Relaxed structures from a DFT study of In on Be's site in BeO (P63mc)

They can include metastable forms and reference structures, such as a clean host or a free molecule. Learned potentials proposed many of the starting structures, and made any amorphous part.

A periodic cell (Be111InO112, charge -1), relaxed in r2SCAN:
224
Lattice="-1.3454 11.6517 -4.3705 -9.4179 6.991 4.3705 9.4179 -2.3303 8.741" pbc="T T T"
O -1.343 8.554 -2.721
O -2.704 10.873 -2.708
O 0.019 10.871 -2.708
O -4.045 13.197 -2.706
Be -1.343 10.116 -2.182
Be -2.731 12.407 -2.05
O 0.003 3.55 -0.737
O -1.39 5.53 -0.53
O -2.699 7.795 -0.533
O 0.003 7.793 -0.531
O -4.053 10.08 -0.528
O -1.344 10.112 -0.521
O 1.367 10.08 -0.526
O -5.407 12.425 -0.528
O -6.709 14.741 -0.535
O -2.814 12.359 -0.41
Be -1.351 3.974 -0.018
Be 0.003 6.245 -0.003
Be -2.71 6.254 0.007
Be -4.044 8.547 0.002
Be 1.36 8.546 0.005
Be -1.345 8.561 0.001
Be -2.713 10.849 0.048
Be 0.027 10.848 0.048
Be -5.381 10.877 0.001
Be -6.73 13.201 0.002
Be -4.071 13.201 0.048
Be -8.049 15.502 0.006
Be -9.347 17.816 -0.021
In 0.004 1.559 0.109
O -6.682 8.569 1.594
O -8.03 10.904 1.593
O -1.343 13.205 1.641
O -5.381 15.543 1.649
O -4.028 3.885 1.653
O -1.338 3.906 1.665
O 1.345 3.904 1.665
O -5.378 6.215 1.657
O -2.696 6.228 1.659
O 0.005 6.226 1.655
O 2.704 6.227 1.662
O -4.023 8.549 1.652
O -1.338 8.545 1.655
O 1.353 8.545 1.658
O 4.042 8.553 1.656
O -5.367 10.885 1.653
O -2.687 10.856 1.686
O 0 10.854 1.686
O 2.68 10.881 1.651
O -9.418 13.21 1.654
O -6.719 13.216 1.651
O -4.051 13.22 1.684
O -8.065 15.526 1.659
Be -2.675 3.104 2.189
Be 2.68 3.1 2.19
Be -4.03 5.438 2.189
Be 4.037 5.431 2.188
Be -1.346 5.455 2.195
Be 1.354 5.453 2.194
Be -5.362 7.772 2.188
Be -2.683 7.777 2.192
Be 0.006 7.774 2.189
Be 2.698 7.774 2.193
Be -6.718 10.105 2.165
Be -4.032 10.1 2.199
Be -1.344 10.093 2.206
Be 1.345 10.099 2.2
Be 4.023 10.108 2.187
Be -8.059 12.447 2.188
Be -5.38 12.433 2.199
Be -2.676 12.439 2.166
Be -0.011 12.438 2.166
Be -9.417 14.767 2.189
Be -6.717 14.764 2.191
Be -4.043 14.767 2.199
Be -8.061 17.082 2.192
Be 1.392 0.753 2.319
Be 0.003 3.16 2.321
O 0.003 1.556 2.428
O -7.692 7.55 3.632
O 6.354 9.884 3.633
O 4.071 0.778 3.843
O -2.678 3.105 3.849
O 5.384 3.112 3.835
O -6.673 5.354 3.838
O -4.014 5.431 3.838
O 4.026 5.415 3.838
O -1.348 5.469 3.848
O 1.359 5.466 3.846
O 5.335 7.685 3.836
O -5.28 7.768 3.84
O -2.663 7.78 3.842
O 0.006 7.777 3.84
O 2.683 7.769 3.841
O -6.724 10.101 3.823
O -4.033 10.105 3.846
O 1.325 10.101 3.846
O 3.945 10.102 3.839
O -5.376 12.431 3.846
O -2.687 12.432 3.835
O 0.002 12.431 3.835
O -8.023 12.519 3.842
O -6.705 14.78 3.842
O -4.04 14.76 3.838
O 2.686 3.1 3.85
O -1.348 10.102 3.851
O 1.474 0.706 3.96
O 0.004 3.254 3.962
Be 0.003 1.555 4.177
Be 6.663 8.496 4.349
Be 4.044 -0.775 4.372
Be 2.732 1.547 4.418
Be 5.394 1.56 4.369
Be -4.025 3.879 4.369
Be -1.355 3.924 4.419
Be 1.363 3.922 4.418
Be 4.031 3.874 4.372
Be -5.357 6.203 4.365
Be -2.683 6.229 4.373
Be 0.007 6.225 4.375
Be 2.696 6.221 4.373
Be 5.367 6.18 4.374
Be -6.647 8.512 4.351
Be 4.024 8.54 4.363
Be -3.996 8.553 4.378
Be -1.331 8.552 4.375
Be 1.345 8.55 4.374
Be 5.309 10.847 4.352
Be -5.383 10.876 4.373
Be -2.692 10.885 4.37
Be -0.008 10.884 4.37
Be 2.657 10.881 4.378
Be -8.06 10.963 4.353
Be -6.701 13.24 4.381
Be -4.029 13.204 4.368
Be -1.342 13.204 4.359
Be -5.37 15.549 4.374
O 6.69 -0.748 5.964
O 5.379 1.566 6.021
O 4.042 3.886 6.023
O 6.722 3.9 6.016
O -5.373 6.215 6.021
O -2.686 6.224 6.023
O 0.004 6.22 6.026
O 2.697 6.22 6.024
O 5.379 6.208 6.024
O -6.712 8.535 6.034
O -1.335 8.549 6.022
O 1.346 8.549 6.022
O 4.037 8.547 6.017
O -4.021 8.553 6.025
O -5.387 10.87 6.024
O -2.692 10.875 6.021
O -0.001 10.876 6.02
O 2.682 10.876 6.026
O -4.037 13.193 6.018
O -1.342 13.193 6.017
O 1.352 13.192 6.018
O -2.688 15.493 5.963
O 2.71 1.566 6.054
O -1.363 3.904 6.055
O 1.369 3.901 6.054
Be 6.727 0.787 6.536
Be 0.003 3.093 6.527
Be 2.697 7.774 6.547
Be -1.345 10.105 6.55
Be -1.342 14.753 6.532
Be 4.041 0.782 6.567
Be 2.703 3.112 6.57
Be 5.384 3.115 6.557
Be 8.063 3.127 6.557
Be -4.032 5.441 6.551
Be -1.342 5.448 6.57
Be 1.35 5.446 6.568
Be 4.04 5.435 6.555
Be 6.728 5.449 6.556
Be -5.366 7.769 6.561
Be -2.684 7.776 6.55
Be 0.006 7.77 6.558
Be 5.377 7.762 6.56
Be -4.037 10.101 6.556
Be 1.342 10.105 6.555
Be 4.027 10.099 6.562
Be -2.688 12.427 6.552
Be 0.003 12.426 6.555
Be 2.699 12.425 6.557
Be -4.038 14.745 6.553
O 4.037 0.782 8.214
O 6.732 0.783 8.194
O 0.004 3.098 8.181
O 2.703 3.105 8.207
O 5.378 3.115 8.211
O -4.03 5.441 8.196
O -1.339 5.447 8.215
O 1.347 5.445 8.213
O 4.04 5.43 8.198
O -2.686 7.78 8.184
O 0.004 7.772 8.206
O 2.698 7.774 8.183
O -1.345 10.11 8.193
O 1.339 10.108 8.197
O -2.689 12.424 8.204
O 0.003 12.423 8.209
O -1.343 14.758 8.192
Be 2.691 1.553 8.739
Be 5.387 1.557 8.741
Be -1.336 3.868 8.712
Be 1.346 3.867 8.712
Be 4.034 3.884 8.746
Be -2.698 6.232 8.716
Be 2.707 6.226 8.716
Be -1.353 8.56 8.714
Be 1.362 8.556 8.714
Be -2.689 10.88 8.738
Be -0.003 10.876 8.741
Be -1.342 13.208 8.736
Be 0.005 6.22 8.757
O 1.35 3.84 10.333
O -1.379 8.576 10.333
O 0.003 6.22 10.426
Be -1.423 5.394 10.846
Be 1.43 5.392 10.845
Be 0.004 7.868 10.847
Be 2.699 3.09 10.925

A periodic cell (Be111InO112, charge -3), relaxed in r2SCAN:
224
Lattice="-1.3454 11.6517 -4.3705 -9.4179 6.991 4.3705 9.4179 -2.3303 8.741" pbc="T T T"
O -1.342 8.542 -2.719
O 0.032 10.829 -2.719
O -2.693 10.881 -2.711
O -4.084 13.202 -2.626
Be -1.332 10.116 -2.186
Be -2.77 12.427 -2.03
O 0.074 3.628 -0.779
O -1.376 5.584 -0.539
O -2.705 7.807 -0.528
O 0.013 7.808 -0.526
O -4.053 10.075 -0.529
O -1.346 10.111 -0.522
O 1.373 10.086 -0.523
O -5.417 12.416 -0.514
O -6.704 14.725 -0.529
O -2.824 12.344 -0.387
Be -2.686 6.234 0.002
Be -0.017 6.227 -0.009
Be -4.047 8.543 0.009
Be -1.343 8.559 -0.001
Be 1.362 8.554 0.008
Be -5.378 10.875 0
Be 0.026 10.872 0.022
Be -6.729 13.192 0.008
Be -8.045 15.483 0.017
Be -5.376 15.533 0.008
Be -1.309 3.573 0.074
Be -2.713 10.84 0.052
Be -4.077 13.195 0.055
In 0.022 1.635 0.182
O -6.675 8.59 1.555
O -8.012 10.909 1.568
O -4.039 3.892 1.662
O -1.363 3.949 1.749
O 1.341 3.908 1.678
O -5.389 6.217 1.657
O -2.707 6.241 1.665
O 0.008 6.235 1.664
O 2.711 6.228 1.668
O -4.03 8.548 1.658
O -1.338 8.544 1.657
O 1.361 8.545 1.663
O 4.054 8.543 1.654
O -2.684 10.847 1.693
O -5.355 10.887 1.651
O 0.003 10.853 1.681
O 2.684 10.881 1.652
O -9.408 13.203 1.653
O -6.712 13.214 1.658
O -4.051 13.219 1.694
O -1.347 13.201 1.65
O -8.058 15.51 1.67
O -5.382 15.543 1.658
Be 1.345 0.813 2.066
Be -2.685 3.111 2.225
Be 2.689 3.099 2.197
Be -4.038 5.443 2.192
Be 4.042 5.43 2.188
Be -1.357 5.475 2.192
Be 1.352 5.453 2.192
Be -5.398 7.773 2.225
Be -2.694 7.778 2.194
Be 0.01 7.774 2.187
Be 2.71 7.778 2.201
Be -6.714 10.104 2.159
Be -4.033 10.091 2.204
Be -1.336 10.09 2.203
Be 1.353 10.102 2.201
Be 4.045 10.108 2.239
Be -8.059 12.439 2.202
Be -5.378 12.429 2.205
Be -2.673 12.434 2.163
Be -0.011 12.435 2.154
Be -9.413 14.756 2.198
Be -6.716 14.759 2.201
Be -4.044 14.766 2.202
Be -8.059 17.082 2.193
Be -0.035 3.193 2.353
O -0.062 1.593 2.452
O -7.591 7.419 3.468
O 6.394 9.789 3.611
O 5.386 3.107 3.834
O -6.655 5.306 3.849
O -4.011 5.43 3.846
O 4.027 5.403 3.839
O 1.36 5.468 3.85
O 5.332 7.651 3.837
O -2.661 7.785 3.846
O 0.009 7.779 3.841
O 2.68 7.754 3.842
O -6.705 10.123 3.807
O 1.316 10.099 3.845
O 3.918 10.056 3.821
O -2.687 12.425 3.837
O -0.002 12.426 3.832
O -6.695 14.79 3.849
O -4.038 14.756 3.837
O 1.452 0.718 3.942
O 4.079 0.768 3.853
O -2.684 3.108 3.884
O 2.688 3.108 3.859
O -1.349 5.485 3.865
O -5.278 7.766 3.856
O -4.026 10.103 3.851
O -1.347 10.099 3.852
O -5.367 12.434 3.851
O -7.998 12.552 3.851
O 0.008 3.268 3.988
Be 0.018 1.539 4.139
Be -8.006 6.176 4.321
Be 6.677 8.465 4.335
Be -8.035 10.97 4.341
Be -2.678 15.513 4.334
Be 4.05 -0.776 4.383
Be 2.712 1.533 4.39
Be 5.391 1.555 4.372
Be -1.357 3.933 4.426
Be 1.369 3.924 4.423
Be 4.032 3.866 4.374
Be -5.369 6.216 4.363
Be -2.687 6.235 4.376
Be 0.007 6.228 4.375
Be 2.7 6.22 4.37
Be 5.368 6.166 4.377
Be -6.863 8.516 4.385
Be -4.019 8.545 4.385
Be -1.331 8.55 4.374
Be 1.354 8.552 4.367
Be 4.041 8.567 4.351
Be -5.381 10.864 4.371
Be -2.691 10.879 4.37
Be -0.002 10.881 4.367
Be 2.7 10.865 4.365
Be -4.026 13.2 4.371
Be -1.342 13.196 4.353
Be 1.344 13.198 4.37
Be -6.69 13.252 4.388
Be -5.362 15.553 4.385
O -2.682 15.471 5.94
O 2.706 1.562 6.045
O 5.368 1.571 6.006
O 4.044 3.885 6.02
O 6.72 3.892 6.016
O -5.364 6.208 6.029
O -2.685 6.223 6.03
O 0.008 6.219 6.026
O 2.701 6.215 6.02
O 5.386 6.202 6.025
O -1.327 8.545 6.023
O 1.351 8.545 6.017
O 4.043 8.541 6.017
O -3.997 8.55 6.035
O -5.377 10.878 6.026
O -2.688 10.867 6.021
O -0.002 10.869 6.019
O 2.674 10.874 6.025
O -4.03 13.185 6.019
O -1.344 13.173 6.011
O 1.349 13.186 6.02
O -1.365 3.907 6.061
O 1.373 3.901 6.057
O -6.631 8.554 6.084
Be 6.716 0.789 6.54
Be 0.001 3.085 6.516
Be 2.708 7.773 6.535
Be 1.346 10.104 6.548
Be -1.341 14.74 6.519
Be 4.039 0.779 6.566
Be 2.708 3.102 6.562
Be 5.388 3.111 6.564
Be 8.072 3.109 6.61
Be -4.033 5.441 6.559
Be -1.341 5.449 6.572
Be 1.354 5.445 6.565
Be 4.047 5.432 6.553
Be 6.734 5.438 6.566
Be -5.348 7.766 6.572
Be -2.676 7.774 6.556
Be 0.013 7.769 6.557
Be 5.385 7.765 6.554
Be -4.035 10.094 6.557
Be -1.341 10.1 6.552
Be 4.016 10.099 6.553
Be -2.686 12.417 6.554
Be 0.006 12.421 6.554
Be 2.698 12.423 6.555
Be -4.028 14.745 6.561
O 6.642 0.835 8.145
O 4.017 0.781 8.211
O -0.001 3.086 8.162
O 2.706 3.098 8.193
O 5.365 3.131 8.212
O -4.021 5.44 8.202
O -1.335 5.443 8.211
O 1.349 5.441 8.2
O 4.04 5.429 8.188
O -2.681 7.776 8.188
O 0.009 7.771 8.198
O 2.702 7.775 8.166
O -1.343 10.101 8.193
O 1.338 10.104 8.191
O -2.687 12.407 8.205
O 0.006 12.403 8.209
O -1.335 14.718 8.18
Be 5.371 1.562 8.735
Be 1.344 3.849 8.685
Be 4.032 3.887 8.749
Be -2.691 6.227 8.733
Be 2.714 6.23 8.702
Be -1.349 8.553 8.726
Be 1.37 8.555 8.706
Be -2.685 10.868 8.748
Be -1.334 13.193 8.738
Be 7.096 -0.629 8.832
Be 0.008 6.219 8.757
Be -0.002 10.864 8.75
O 1.331 3.797 10.273
O -2.714 6.235 10.341
O -1.375 8.569 10.332
O 0.011 6.217 10.405
Be 1.431 5.371 10.791
Be 2.686 3.105 10.94
Be -1.399 5.38 10.862
Be 0.02 7.866 10.852

A periodic cell (Be111InO112, charge -2, atomic moments summing to 0.6 μB), relaxed in r2SCAN:
224
Lattice="-1.3454 11.6517 -4.3705 -9.4179 6.991 4.3705 9.4179 -2.3303 8.741" pbc="T T T"
O -1.342 8.544 -2.72
O 0.027 10.837 -2.703
O -2.702 10.874 -2.708
O -4.08 13.197 -2.658
Be -1.339 10.112 -2.184
Be -2.762 12.417 -2.038
O 0.067 3.579 -0.774
O -1.385 5.507 -0.52
O -2.695 7.788 -0.532
O 0.004 7.788 -0.528
O -4.053 10.072 -0.529
O -1.346 10.107 -0.52
O 1.371 10.079 -0.521
O -5.417 12.42 -0.517
O -6.708 14.739 -0.532
O -2.829 12.345 -0.395
Be -1.327 3.821 0.005
Be -2.698 6.233 0.006
Be -0.005 6.224 -0.003
Be -4.041 8.539 0.002
Be 1.359 8.546 0.007
Be -1.343 8.556 0.001
Be -5.378 10.874 0.001
Be 0.026 10.86 0.03
Be -6.732 13.201 0.006
Be -8.051 15.502 0.01
Be -2.714 10.841 0.05
Be -4.078 13.198 0.052
In -0.048 1.596 0.17
O -6.673 8.582 1.568
O -8.014 10.906 1.573
O -1.343 13.204 1.638
O -4.036 3.89 1.654
O -1.357 3.938 1.711
O 1.343 3.904 1.667
O -5.383 6.217 1.656
O -2.702 6.236 1.662
O 0.007 6.23 1.66
O 2.71 6.229 1.665
O -4.024 8.548 1.652
O -1.336 8.544 1.656
O 1.359 8.546 1.66
O 4.05 8.554 1.66
O -5.357 10.886 1.651
O -2.683 10.852 1.69
O 0.004 10.856 1.68
O 2.688 10.88 1.654
O -9.416 13.202 1.658
O -6.716 13.216 1.655
O -4.051 13.22 1.689
O -8.062 15.516 1.664
O -5.382 15.544 1.653
Be 1.347 0.778 2.197
Be -2.681 3.107 2.202
Be 2.681 3.096 2.187
Be -4.034 5.44 2.19
Be 4.041 5.43 2.186
Be -1.353 5.468 2.199
Be 1.354 5.452 2.19
Be -5.375 7.773 2.196
Be -2.687 7.778 2.191
Be 0.01 7.774 2.188
Be 2.707 7.778 2.196
Be -6.712 10.105 2.157
Be -4.029 10.096 2.2
Be -1.338 10.093 2.201
Be 1.352 10.102 2.197
Be 4.045 10.114 2.211
Be -8.058 12.439 2.194
Be -5.378 12.432 2.201
Be -2.673 12.438 2.163
Be -0.011 12.438 2.159
Be -9.415 14.759 2.193
Be -6.717 14.761 2.196
Be -4.044 14.767 2.199
Be -8.061 17.079 2.195
Be -0.024 3.183 2.333
O -0.049 1.587 2.457
O -7.643 7.517 3.55
O 6.366 9.812 3.599
O 4.072 0.771 3.842
O 2.686 3.103 3.849
O 5.385 3.11 3.831
O -6.672 5.344 3.843
O -4.014 5.433 3.84
O 4.027 5.409 3.836
O 1.362 5.472 3.844
O 5.333 7.661 3.838
O -5.275 7.771 3.843
O -2.66 7.784 3.842
O 0.012 7.782 3.84
O 2.691 7.774 3.841
O -6.708 10.108 3.813
O -4.026 10.104 3.847
O -1.341 10.102 3.849
O 1.334 10.102 3.844
O 3.972 10.11 3.848
O -5.37 12.433 3.848
O -2.687 12.43 3.835
O 0.001 12.429 3.832
O -8.007 12.535 3.847
O -6.701 14.785 3.847
O -4.04 14.76 3.836
O 1.462 0.71 3.931
O -2.682 3.107 3.866
O -1.349 5.482 3.858
O 0.005 3.273 3.977
Be 0.004 1.551 4.151
Be -8.021 6.203 4.344
Be -6.699 8.508 4.346
Be 6.678 8.475 4.339
Be -8.039 10.962 4.343
Be 4.049 -0.777 4.376
Be 2.719 1.538 4.395
Be 5.39 1.558 4.364
Be -4.027 3.881 4.373
Be -1.358 3.932 4.422
Be 1.367 3.927 4.416
Be 4.03 3.869 4.37
Be -5.367 6.208 4.362
Be -2.686 6.233 4.375
Be 0.009 6.229 4.374
Be 2.701 6.224 4.368
Be 5.369 6.169 4.375
Be -4 8.552 4.38
Be -1.328 8.553 4.373
Be 1.354 8.554 4.37
Be 4.044 8.558 4.361
Be -5.379 10.872 4.37
Be -2.688 10.883 4.367
Be 0 10.884 4.367
Be 2.685 10.882 4.374
Be -6.693 13.246 4.384
Be -4.027 13.204 4.369
Be -1.341 13.201 4.354
Be -5.366 15.552 4.38
O -2.68 15.478 5.942
O 2.705 1.563 6.042
O 5.37 1.569 6.005
O 4.041 3.884 6.019
O 6.725 3.891 6.018
O -5.371 6.212 6.023
O -2.686 6.224 6.026
O 0.008 6.22 6.024
O 2.701 6.218 6.018
O 5.384 6.2 6.025
O -6.68 8.543 6.038
O -1.33 8.547 6.02
O 1.35 8.549 6.019
O 4.04 8.544 6.018
O -4.012 8.552 6.027
O -5.383 10.873 6.022
O -2.689 10.871 6.018
O -0.001 10.874 6.018
O 2.675 10.878 6.026
O -4.033 13.19 6.018
O -1.341 13.183 6.011
O 1.349 13.191 6.018
O -1.364 3.906 6.058
O 1.372 3.902 6.051
Be 6.72 0.791 6.529
Be 0.003 3.09 6.518
Be 2.704 7.773 6.539
Be -1.342 10.102 6.549
Be -1.338 14.747 6.523
Be 4.038 0.782 6.562
Be 2.704 3.106 6.562
Be 5.385 3.111 6.557
Be 8.069 3.106 6.582
Be -4.034 5.442 6.553
Be -1.34 5.449 6.568
Be 1.354 5.446 6.563
Be 4.043 5.432 6.551
Be 6.733 5.439 6.559
Be -5.365 7.769 6.56
Be -2.681 7.776 6.55
Be 0.011 7.77 6.555
Be 5.381 7.76 6.557
Be -4.036 10.099 6.553
Be 1.343 10.107 6.552
Be 4.015 10.099 6.566
Be -2.686 12.422 6.551
Be 0.005 12.424 6.555
Be 2.698 12.427 6.556
Be -4.028 14.747 6.558
O 4.024 0.785 8.209
O 6.672 0.818 8.155
O 0.004 3.093 8.169
O 2.704 3.103 8.198
O 5.369 3.124 8.208
O -4.025 5.441 8.198
O -1.336 5.446 8.208
O 1.351 5.443 8.202
O 4.042 5.428 8.191
O -2.684 7.779 8.183
O 0.008 7.772 8.198
O 2.702 7.775 8.171
O -1.344 10.106 8.192
O 1.338 10.108 8.194
O -2.686 12.414 8.203
O 0.005 12.414 8.21
O -1.339 14.736 8.181
Be 6.802 -0.75 8.748
Be 2.689 1.553 8.739
Be 5.373 1.564 8.733
Be -1.332 3.864 8.703
Be 1.346 3.861 8.699
Be 4.033 3.886 8.746
Be -2.693 6.231 8.719
Be 2.712 6.228 8.705
Be -1.349 8.556 8.716
Be 1.368 8.556 8.706
Be -2.686 10.872 8.742
Be -0.002 10.87 8.746
Be -1.337 13.202 8.736
Be 0.009 6.219 8.752
O 1.344 3.824 10.306
O -2.717 6.242 10.331
O -1.374 8.569 10.328
O 0.01 6.216 10.405
Be -1.404 5.384 10.841
Be 1.433 5.39 10.82
Be 0.021 7.857 10.841
Be 2.691 3.099 10.933

A periodic cell (Be111InO112, atomic moments summing to 0.7 μB), relaxed in r2SCAN:
224
Lattice="-1.3454 11.6517 -4.3705 -9.4179 6.991 4.3705 9.4179 -2.3303 8.741" pbc="T T T"
O -1.345 8.553 -2.722
O -2.7 10.878 -2.714
O 0.012 10.877 -2.713
O -4.037 13.195 -2.712
Be -1.345 10.107 -2.182
Be -2.73 12.405 -2.061
O 0.002 3.501 -0.689
O -1.384 5.521 -0.535
O -2.698 7.793 -0.535
O 0.001 7.792 -0.534
O -4.042 10.094 -0.53
O -1.346 10.111 -0.526
O 1.352 10.095 -0.53
O -5.387 12.424 -0.53
O -6.708 14.74 -0.535
O -2.74 12.4 -0.44
In 0.003 1.557 0.02
Be -1.373 3.989 -0.012
Be 0.001 6.249 -0.003
Be -2.711 6.252 0.005
Be -4.039 8.55 0
Be -1.347 8.558 0.001
Be 1.353 8.551 0.003
Be -5.379 10.876 0.001
Be -2.701 10.859 0.038
Be 0.011 10.858 0.038
Be -6.723 13.2 -0.001
Be -4.055 13.204 0.037
Be -1.345 13.203 0.003
Be -8.049 15.499 0.004
Be -9.342 17.788 -0.012
O -4.022 8.549 1.649
O -6.688 8.56 1.608
O -8.041 10.901 1.607
O 2.677 10.879 1.649
O -6.717 13.215 1.648
O -5.378 15.539 1.649
O -4.027 3.881 1.651
O -1.336 3.894 1.659
O 1.339 3.891 1.659
O -5.376 6.212 1.655
O -2.692 6.223 1.657
O 0.003 6.222 1.653
O 2.698 6.22 1.659
O -1.34 8.546 1.653
O 1.349 8.546 1.655
O 4.037 8.547 1.655
O -5.372 10.88 1.653
O -2.69 10.864 1.677
O -0.003 10.864 1.676
O -9.418 13.21 1.652
O -4.044 13.212 1.675
O -1.345 13.204 1.664
O -8.066 15.529 1.656
O 0.001 1.554 2.124
Be -2.682 3.103 2.189
Be 2.684 3.101 2.191
Be -4.028 5.435 2.188
Be 1.349 5.449 2.193
Be 4.033 5.428 2.188
Be -1.344 5.452 2.193
Be -5.354 7.768 2.181
Be -2.682 7.773 2.19
Be 0.003 7.773 2.189
Be 2.691 7.77 2.191
Be -6.718 10.104 2.167
Be -4.034 10.097 2.196
Be -1.346 10.094 2.203
Be 1.341 10.097 2.196
Be 4.013 10.102 2.182
Be -5.381 12.431 2.196
Be -2.69 12.428 2.192
Be 0 12.428 2.192
Be -8.059 12.453 2.181
Be -9.417 14.767 2.187
Be -6.718 14.764 2.189
Be -4.042 14.762 2.198
Be -8.061 17.082 2.19
Be 1.388 0.752 2.309
Be 0.001 3.155 2.31
O -7.733 7.571 3.682
O 6.392 9.905 3.684
O 4.047 0.777 3.841
O -2.679 3.101 3.845
O 2.684 3.098 3.847
O 5.38 3.107 3.836
O -6.675 5.361 3.835
O -4.014 5.428 3.837
O -1.341 5.445 3.845
O 1.348 5.442 3.843
O 4.023 5.414 3.838
O 5.335 7.692 3.834
O -5.29 7.763 3.835
O -2.665 7.771 3.841
O 0.004 7.768 3.84
O 2.678 7.76 3.84
O -6.73 10.097 3.828
O -4.035 10.101 3.844
O -1.349 10.098 3.848
O 1.323 10.097 3.844
O 3.95 10.095 3.835
O -5.379 12.43 3.843
O -2.69 12.428 3.842
O 0 12.428 3.842
O -8.032 12.511 3.836
O -6.712 14.78 3.84
O -4.04 14.759 3.838
O 1.397 0.747 3.93
O 0.001 3.164 3.933
Be 4.038 -0.775 4.371
Be 2.712 1.551 4.408
Be 5.385 1.557 4.369
Be -4.025 3.877 4.37
Be -1.353 3.902 4.409
Be 1.357 3.9 4.408
Be 4.03 3.872 4.373
Be -5.352 6.198 4.366
Be -2.679 6.218 4.373
Be 0.005 6.218 4.376
Be 2.689 6.21 4.373
Be 5.364 6.177 4.373
Be -6.623 8.518 4.358
Be -3.995 8.548 4.377
Be -1.333 8.546 4.376
Be 1.34 8.544 4.375
Be 4.014 8.531 4.365
Be 6.655 8.468 4.358
Be -5.379 10.877 4.373
Be -2.692 10.878 4.375
Be -0.01 10.876 4.375
Be 2.654 10.876 4.377
Be 5.281 10.851 4.36
Be -8.042 10.979 4.36
Be -6.704 13.24 4.378
Be -4.034 13.203 4.372
Be -1.345 13.201 4.37
Be 1.346 13.203 4.372
Be -5.375 15.547 4.373
Be -2.688 15.521 4.351
O 6.693 -0.76 5.979
O 2.699 1.559 6.046
O 5.377 1.56 6.021
O -1.354 3.893 6.048
O 1.358 3.891 6.047
O 4.037 3.882 6.023
O 6.719 3.897 6.015
O -5.375 6.213 6.02
O -2.686 6.217 6.024
O 0.003 6.215 6.028
O 2.691 6.213 6.024
O 5.377 6.209 6.023
O -6.724 8.534 6.028
O -4.027 8.547 6.025
O -1.339 8.545 6.025
O 1.344 8.544 6.024
O 4.035 8.543 6.017
O -5.39 10.867 6.023
O -2.694 10.872 6.023
O -0.002 10.874 6.023
O 2.685 10.872 6.025
O -4.041 13.19 6.019
O -1.345 13.194 6.022
O 1.353 13.189 6.019
O -2.694 15.497 5.98
Be 6.722 0.784 6.537
Be 2.692 7.768 6.549
Be -1.343 14.749 6.537
Be 4.037 0.778 6.564
Be 0.001 3.105 6.555
Be 2.699 3.108 6.569
Be 5.381 3.112 6.556
Be 8.06 3.132 6.551
Be -4.032 5.438 6.553
Be -1.342 5.444 6.568
Be 1.347 5.442 6.567
Be 4.037 5.433 6.555
Be 6.725 5.447 6.555
Be -5.368 7.765 6.56
Be -2.686 7.771 6.552
Be 0.002 7.767 6.559
Be 5.373 7.761 6.56
Be -4.038 10.097 6.557
Be -1.346 10.101 6.553
Be 1.342 10.1 6.556
Be 4.026 10.093 6.56
Be -2.692 12.423 6.555
Be 0.002 12.423 6.557
Be 2.698 12.421 6.557
Be -4.047 14.736 6.551
O 4.035 0.778 8.212
O 6.732 0.778 8.199
O 0.002 3.099 8.196
O 2.699 3.104 8.209
O 5.379 3.112 8.209
O -4.035 5.441 8.199
O -1.342 5.442 8.219
O 1.345 5.441 8.218
O 4.041 5.433 8.201
O -2.693 7.775 8.191
O 0.002 7.768 8.213
O 2.698 7.772 8.191
O -1.346 10.105 8.198
O 1.345 10.103 8.2
O -2.691 12.423 8.206
O 0.003 12.422 8.209
O -1.344 14.761 8.198
Be 5.38 1.557 8.741
Be 1.348 3.868 8.721
Be 4.036 3.884 8.743
Be -2.702 6.227 8.72
Be 2.706 6.223 8.719
Be -1.356 8.556 8.717
Be 1.36 8.553 8.718
Be -2.692 10.876 8.737
Be -0.001 10.873 8.739
Be -1.344 13.199 8.738
Be 0.002 6.217 8.752
O -1.374 8.572 10.347
O 1.354 3.845 10.35
O 0.002 6.216 10.438
Be -1.427 5.39 10.847
Be 1.431 5.389 10.846
Be 0.001 7.867 10.845
Be 2.706 3.083 10.922
